Computed properties of DyCu2Pb2 (I4/mmm)

DyCu2Pb2 was built from DyCu2Si2 (I4/mmm) by replacing Si by Pb.

We optimised the atoms and lattice with plane-wave PBEsol in VASP, keeping the symmetry. We then ran r2SCAN (VASP) on the result. For comparison we relaxed it with the machine-learned potential PET-OMat-S.

Computing times, on virtual CPUs of a shared Intel Xeon server
Method | k-points | One run
PBEsol (VASP) | 9×9×9 | 4.5 min on 8 CPUs
r2SCAN (VASP) | 9×9×9 | 20 min on 6 CPUs
PET-OMat-S | n/a | under 1 s on 1 CPU
One run is the wall time to compute the 5-atom cell from scratch, at fixed geometry with those k-points, plus any analysis of its bands, orbitals and charges, which differs between methods.

A machine-learned potential finds that this structure, once disturbed, distorts and gains at least 101 meV per atom. PBEsol: Without U the 4f levels lie too near the Fermi level. r2SCAN: Without U the 4f levels lie too near the Fermi level. The density of states is a broadened average over interpolated bands, and can be 20% or more from the value at the Fermi level itself. The spins were started parallel, and another order may lie lower.

data_DyCu2Pb2
_symmetry_space_group_name_H-M 'I4/mmm'
_symmetry_Int_Tables_number 139
_cell_length_a 4.362
_cell_length_b 4.362
_cell_length_c 11.543
_cell_angle_alpha 90
_cell_angle_beta 90
_cell_angle_gamma 90
loop_
_atom_site_label
_atom_site_fract_x
_atom_site_fract_y
_atom_site_fract_z
Pb1 0 0 0.374
Cu1 0 0.5 0.25
Dy1 0 0 0

At 0 K, PET-OMat-S finds it unstable, with imaginary vibration at the zone centre (down to 52i cm⁻¹).

Method | Formation energy (eV/atom) | Spin moment per atom (μB) | Volume per atom (Å³) | Density of states at E_F (states/eV per atom)
PBEsol | −0.079 | 0.91 | 21.96 | 1.73
PET-OMat-S | −0.007 | n/a | 22.55 | n/a
r2SCAN | n/a | 0.94 | n/a | 1.23

It has no band gap in PBEsol, and the states at the Fermi level are mainly Dy f. With 12×12×12 k-points in place of 9×9×9, PBEsol gives a formation energy of −0.058 eV/atom and a density of states at E_F of 2.01 states/eV per atom.